Relaxed structures: K2AuAgO4

One point defect at a time was put into K2AuAgO4: O vacancy (site 1 of 2); Au vacancy. The perfect cell has 32 atoms. Its lattice was held, and the atoms relaxed.

K2AuAgO4 (Amm2), relaxed in r2SCAN+D3(BJ) (doubtful: it relaxed to a cell whose proportions differ from the given one's by over 8%):
{"group": "Amm2", "cell": {"a": 5.949, "b": 4.018, "c": 12.11}, "sites": [["Ag", "2a", 0, 0, 0.7126], ["Au", "2b", 0.5, 0, 0.7068], ["K", "2a", 0, 0, 0.9986], ["K", "2b", 0.5, 0, 0.42], ["O", "4c", 0.2428, 0, 0.5992], ["O", "4c", 0.2543, 0, 0.8204]]}

A neutral O vacancy (site 1 of 2) in K2AuAgO4 (Amm2), 32-atom cell, relaxed in HSE06:
31
Lattice="-5.9214 2.1843 -6.0318 -5.9214 -2.1843 6.0318 0 6.553 6.0318" pbc="T T T"
O -7.461 2.193 -3.864
O -4.454 2.172 -3.881
Ag -5.953 2.186 -2.575
O -7.388 2.183 -1.214
O -4.512 2.208 -1.218
K -0.135 0.07 -0.044
K -5.987 4.308 -0.029
K -8.899 2.142 0.989
K -2.992 2.241 1.056
O -10.254 4.341 2.069
O -7.454 0.004 2.162
O -4.45 -0.003 2.172
O -7.324 4.349 2.179
O -1.543 4.372 2.156
O -4.378 4.402 2.257
Au -8.917 0.011 3.515
Ag -5.955 0.003 3.463
Au -2.994 -0.007 3.526
Au -8.92 4.35 3.463
Ag -5.893 4.376 3.538
Au -2.883 4.379 3.595
O -7.403 0.02 4.815
O -4.517 -0.027 4.821
O -7.419 4.363 4.835
O -4.444 4.389 4.895
O -1.303 4.362 4.856
K -5.961 2.196 5.99
K -5.916 6.544 5.986
K -2.911 4.373 7.027
K -8.776 4.336 7.12
Ag -5.76 2.169 9.443

A neutral O vacancy (site 1 of 2) in K2AuAgO4 (Amm2), 32-atom cell, relaxed in PBEsol:
31
Lattice="-5.9403 2.1469 -5.9527 -5.9403 -2.1469 5.9527 0 6.4408 5.9527" pbc="T T T"
O -4.457 2.131 -3.856
O -7.481 2.159 -3.837
Ag -5.964 2.149 -2.546
O -7.4 2.149 -1.172
O -4.524 2.165 -1.175
K -0.113 0.061 -0.048
K -5.987 4.241 -0.032
K -8.917 2.122 0.99
K -3 2.189 1.046
O -10.309 4.273 2.021
O -7.475 0.003 2.109
O -4.454 -0.009 2.12
O -7.361 4.279 2.121
O -1.537 4.298 2.125
O -4.392 4.328 2.2
Ag -5.968 -0.001 3.414
Au -8.98 4.278 3.439
Au -8.939 0.008 3.476
Au -2.997 -0.007 3.488
Ag -5.928 4.302 3.479
Au -2.902 4.305 3.556
O -7.416 0.02 4.78
O -4.529 -0.029 4.785
O -7.454 4.287 4.789
O -4.469 4.312 4.847
O -1.303 4.287 4.811
K -5.978 2.161 5.898
K -5.939 6.429 5.901
K -2.921 4.291 6.947
K -8.823 4.271 7.018
Ag -5.791 2.134 9.319

A neutral O vacancy (site 1 of 2) in K2AuAgO4 (Amm2), 32-atom cell, relaxed in r2SCAN:
31
Lattice="-5.9568 2.0991 -6.035 -5.9568 -2.0991 6.035 0 6.2974 6.035" pbc="T T T"
O -7.499 2.108 -3.878
O -4.465 2.089 -3.897
Ag -5.978 2.104 -2.58
O -7.418 2.1 -1.2
O -4.531 2.123 -1.204
K -0.103 0.059 -0.022
K -5.994 4.15 -0.006
K -8.935 2.081 0.979
K -3.008 2.131 1.033
O -10.337 4.18 2.068
O -7.492 0.005 2.151
O -4.463 -0.014 2.162
O -7.389 4.184 2.161
O -4.41 4.228 2.236
O -1.548 4.2 2.16
Au -8.96 0.012 3.523
Ag -5.981 -0.002 3.463
Au -3.001 -0.01 3.536
Au -9.005 4.185 3.491
Ag -5.948 4.205 3.525
Au -2.916 4.206 3.598
O -7.436 0.021 4.833
O -4.536 -0.031 4.839
O -7.473 4.195 4.846
O -4.485 4.211 4.899
O -1.32 4.189 4.866
K -5.993 2.113 6.006
K -5.958 6.286 6.005
K -2.933 4.195 7.018
K -8.865 4.179 7.087
Ag -5.814 2.087 9.452

A neutral O vacancy (site 1 of 2) in K2AuAgO4 (Amm2), 32-atom cell, relaxed in r2SCAN+D3(BJ) (doubtful: it relaxed to a cell whose proportions differ from the given one's by over 8%):
31
Lattice="-5.9492 2.009 -6.0552 -5.9492 -2.009 6.0552 0 6.0271 6.0552" pbc="T T T"
O -7.481 2.018 -3.884
O -4.453 2.007 -3.904
Ag -5.963 2.022 -2.587
O -7.401 2.016 -1.209
O -4.518 2.046 -1.212
K -0.084 0.045 0.015
K -5.973 3.986 0.032
K -8.914 1.998 0.946
K -3.002 2.03 0.997
O -10.333 4.003 2.086
O -7.476 0.002 2.165
O -4.451 -0.027 2.175
O -7.39 4.007 2.173
O -4.414 4.045 2.245
O -1.551 4.02 2.172
Au -8.942 0.015 3.536
Ag -5.967 -0.011 3.475
Au -2.99 -0.015 3.549
Au -9.004 4.008 3.51
Ag -5.95 4.024 3.534
Au -2.921 4.024 3.606
O -7.42 0.017 4.845
O -4.524 -0.043 4.851
O -7.469 4.018 4.859
O -4.487 4.028 4.905
O -1.329 4.008 4.874
K -5.986 2.02 6.061
K -5.95 6.018 6.062
K -2.933 4.015 7.003
K -8.877 4.003 7.063
Ag -5.816 1.998 9.485

A neutral Au vacancy in K2AuAgO4 (Amm2), 32-atom cell, spin-polarized, relaxed in HSE06:
31
Lattice="-5.9214 2.1843 -6.0318 -5.9214 -2.1843 6.0318 0 6.553 6.0318" pbc="T T T"
O -4.423 2.141 -3.842
O -7.429 2.177 -3.826
Ag -5.923 2.154 -2.539
O -7.358 2.177 -1.173
O -4.476 2.153 -1.188
K -5.92 4.323 -0.109
K -5.878 0.046 0
K -0.044 0.046 0
K -2.961 2.169 1.043
K -8.882 2.317 1.209
O -7.345 4.385 2.071
O -4.424 4.4 2.126
O -1.497 4.4 2.126
O -7.419 -0.043 2.19
O -4.414 -0.007 2.206
Ag -5.933 4.398 3.411
Au -8.882 -0.042 3.543
Ag -5.919 -0.031 3.493
Au -2.961 4.399 3.49
Au -2.961 -0.007 3.568
O -7.367 -0.031 4.844
O -10.495 4.389 4.835
O -7.269 4.389 4.835
O -4.485 4.391 4.784
O -1.436 4.391 4.784
O -4.484 -0.008 4.859
K -5.923 2.138 5.923
K -8.882 4.402 7.019
K -2.961 4.238 7.192
O -4.498 2.201 8.103
Ag -5.909 2.213 9.442

A neutral Au vacancy in K2AuAgO4 (Amm2), 32-atom cell, spin-polarized, relaxed in PBEsol:
31
Lattice="-5.9403 2.1469 -5.9527 -5.9403 -2.1469 5.9527 0 6.4408 5.9527" pbc="T T T"
O -7.458 2.136 -3.764
O -4.437 2.072 -3.783
Ag -5.943 2.081 -2.48
O -4.488 2.041 -1.131
O -7.382 2.13 -1.107
K -5.85 4.315 -0.166
K -5.954 8.562 0.025
K -2.97 2.1 1.04
K -8.91 2.356 1.298
O -7.26 4.325 1.95
O -4.422 4.343 2.077
O -1.519 4.343 2.077
O -7.444 -0.075 2.169
O -4.422 -0.011 2.189
Ag -5.988 4.359 3.355
Au -2.97 4.371 3.416
Au -8.91 -0.107 3.52
Ag -5.937 -0.066 3.473
Au -2.97 -0.01 3.559
O -4.474 4.366 4.695
O -1.467 4.366 4.695
O -7.392 -0.106 4.822
O -4.498 -0.017 4.846
O -10.622 4.357 4.813
O -7.199 4.357 4.813
K -6.031 2.168 5.787
K -5.927 6.415 5.978
K -8.91 4.366 6.711
K -2.97 4.099 7.182
O -4.621 2.178 7.903
Ag -5.892 2.212 9.308

A neutral Au vacancy in K2AuAgO4 (Amm2), 32-atom cell, spin-polarized, relaxed in r2SCAN:
31
Lattice="-5.9568 2.0991 -6.035 -5.9568 -2.0991 6.035 0 6.2974 6.035" pbc="T T T"
O -4.447 2.037 -3.85
O -7.478 2.101 -3.833
Ag -5.959 2.062 -2.536
O -4.505 2.047 -1.17
O -7.401 2.101 -1.149
K -5.935 4.18 -0.091
K -5.932 0.016 0.018
K -0.025 0.016 0.018
K -2.978 2.086 1.031
K -8.935 2.183 1.181
O -7.391 4.222 2.08
O -4.438 4.242 2.12
O -1.519 4.242 2.12
O -7.467 -0.062 2.185
O -4.436 0.002 2.202
Ag -5.96 4.235 3.414
Ag -5.954 -0.038 3.499
Au -2.978 4.242 3.506
Au -8.935 -0.071 3.556
Au -2.978 0.006 3.584
O -10.527 4.217 4.797
O -7.343 4.217 4.797
O -4.516 4.226 4.812
O -1.441 4.226 4.812
O -7.409 -0.052 4.865
O -4.513 0.002 4.885
K -5.978 2.081 5.944
K -8.935 4.225 6.948
K -2.978 4.123 7.153
O -4.522 2.123 8.115
Ag -5.953 2.136 9.449

A neutral Au vacancy in K2AuAgO4 (Amm2), 32-atom cell, spin-polarized, relaxed in r2SCAN+D3(BJ) (doubtful: it relaxed to a cell whose proportions differ from the given one's by over 8%):
31
Lattice="-5.9492 2.009 -6.0552 -5.9492 -2.009 6.0552 0 6.0271 6.0552" pbc="T T T"
K -5.965 2.015 -5.999
O -4.442 1.938 -3.853
O -7.467 2.015 -3.836
Ag -5.952 1.967 -2.54
O -4.5 1.949 -1.175
O -7.392 2.01 -1.154
K -5.92 4.009 -0.055
K -5.934 0.006 0.056
K -2.975 1.997 1
K -8.924 2.072 1.145
O -7.384 4.047 2.095
O -4.43 4.067 2.136
O -1.519 4.067 2.136
O -7.457 -0.071 2.202
O -4.431 0.006 2.219
Ag -5.954 4.059 3.425
Ag -5.947 -0.042 3.515
Au -2.975 4.065 3.522
Au -8.924 -0.082 3.573
Au -2.975 0.009 3.6
O -10.496 4.039 4.788
O -7.352 4.039 4.788
O -4.514 4.046 4.824
O -1.435 4.046 4.824
O -7.399 -0.06 4.881
O -4.506 0.001 4.901
K -5.978 2 6.001
K -8.924 4.046 6.919
K -2.975 3.966 7.124
O -4.514 2.038 8.15
Ag -5.944 2.05 9.481
